Crystal record: Ba2SrSn3O9 (Cmmm)

This crystal was modelled from Ba2SrTi3O9 (Amm2; itself made from BaTiO3 by substitution) by replacing Ti by Sn.

Method
PBEsol: plane-wave DFT (VASP), gave the structure
MACE-MPA-0: machine-learned potential, relaxed for itself
PW91: plane-wave DFT (GPAW), at the PBEsol geometry

Computing times, on virtual CPUs of a shared server
Method | k-points | One run
PBEsol (VASP) | 7×5×5 | not given
PW91 (GPAW) | 7×5×5 | 6.9 min on 6 CPUs
MACE-MPA-0 | n/a | under 1 s on 1 CPU
One run is the wall time to compute the 15-atom cell from scratch, at fixed geometry with those k-points, plus any analysis of its bands, orbitals and charges, which differs between methods.

Structure
data_Ba2SrSn3O9
_symmetry_space_group_name_H-M 'Cmmm'
_symmetry_Int_Tables_number 65
_cell_length_a 5.818
_cell_length_b 17.434
_cell_length_c 4.11
_cell_angle_alpha 90
_cell_angle_beta 90
_cell_angle_gamma 90
loop_
_atom_site_label
_atom_site_fract_x
_atom_site_fract_y
_atom_site_fract_z
O1 0.25 0.25 0.5
O2 0 0.3369 0
O3 0.2544 0.0814 0.5
O4 0 0 0
Sn1 0 0.3343 0.5
Sn2 0 0 0.5
Sr1 0 0.5 0
Ba1 0 0.1657 0

Sn has 6 O at 2.05 to 2.07 Å.

Stability
At 0 K, MACE-MPA-0 finds it unstable, with imaginary vibration in a supercell of 60 atoms (down to 95i cm⁻¹).

Properties
Band gap (eV): PBEsol gives 0.89, PW91 gives 1.01
Formation energy (eV/atom): PBEsol gives −2.309, MACE-MPA-0 gives −2.332
Volume per atom (Å³): PBEsol gives 13.90, MACE-MPA-0 gives 14.39
Bulk modulus (GPa): MACE-MPA-0 gives 134
Harmonic-mean electron mass (m_e): PBEsol gives 0.167

In PBEsol the gap is indirect; the valence edge is mainly O p; the conduction edge is mainly Sn s and O s. Local-orbital PBE in the program CP2K disagrees on the band gap, giving 0.06 eV.